Relaxed structures: Ga3Al2As2Sb3

In Ga3Al2As2Sb3, every As atom was replaced by N or P. Each began in the structure of Ga3Al2As2Sb3, and the atoms and the lattice relaxed within its symmetry.

Ga3Al2As2Sb3 (started in Imm2), relaxed in PBE+D3 (CP2K):
{"group": "Cm", "cell": {"a": 7.359, "b": 21.223, "c": 4.256, "beta": 125.34}, "sites": [["Al", "4b", 0.0129, 0.1925, 0.0128], ["As", "4b", 0.2504, 0.0971, 0.2504], ["Ga", "2a", 0.0138, 0, 0.0139], ["Ga", "4b", 0.4804, 0.1003, 0.9805], ["Sb", "2a", 0.2486, 0.5, 0.2487], ["Sb", "4b", 0.2501, 0.2997, 0.25]]}

Ga3Al2N2Sb3 (started in Imm2), relaxed in PBE+D3 (CP2K):
{"group": "Cm", "cell": {"a": 6.758, "b": 19.371, "c": 3.856, "beta": 124.79}, "sites": [["Al", "4b", 0.4461, 0.331, 0.9461], ["Ga", "2a", 0.4306, 0.5, 0.9302], ["Ga", "4b", 0.0772, 0.3996, 0.0776], ["N", "4b", 0.2534, 0.4104, 0.7534], ["Sb", "2a", 0.256, 0, 0.7557], ["Sb", "4b", 0.255, 0.2023, 0.755]]}

Ga3Al2P2Sb3 (started in Imm2), relaxed in PBE+D3 (CP2K):
{"group": "Cm", "cell": {"a": 7.237, "b": 20.858, "c": 4.184, "beta": 125.32}, "sites": [["Al", "4b", 0.0192, 0.1885, 0.0191], ["Ga", "2a", 0.0219, 0, 0.0218], ["Ga", "4b", 0.4704, 0.1003, 0.9706], ["P", "4b", 0.2508, 0.0955, 0.2509], ["Sb", "2a", 0.2485, 0.5, 0.2485], ["Sb", "4b", 0.2494, 0.2995, 0.2493]]}

Ga3Al2P2Sb3 (Cm), held on the lattice of Ga3Al2As2Sb3, relaxed in PBEsol (Quantum ESPRESSO):
{"group": "Cm", "cell": {"a": 7.276, "b": 21.014, "c": 4.207, "beta": 125.31}, "sites": [["Al", "4b", 0.482, 0.3116, 0.982], ["Ga", "2a", 0.4776, 0.5, 0.9776], ["Ga", "4b", 0.0279, 0.4002, 0.028], ["P", "4b", 0.2486, 0.4048, 0.7486], ["Sb", "2a", 0.2499, 0, 0.7498], ["Sb", "4b", 0.2528, 0.2002, 0.7528]]}

Ga3Al2P2Sb3 (started in Cm), held on the lattice of Ga3Al2As2Sb3, relaxed in PBE+D3 (CP2K):
{"group": "Imm2", "cell": {"a": 4.259, "b": 21.224, "c": 5.999}, "sites": [["Al", "4d", 0, 0.1889, 0.019], ["Ga", "2a", 0, 0, 0.0218], ["Ga", "4d", 0, 0.3997, 0.9709], ["P", "4d", 0, 0.0958, 0.2495], ["Sb", "2b", 0, 0.5, 0.2484], ["Sb", "4d", 0, 0.2997, 0.2504]]}
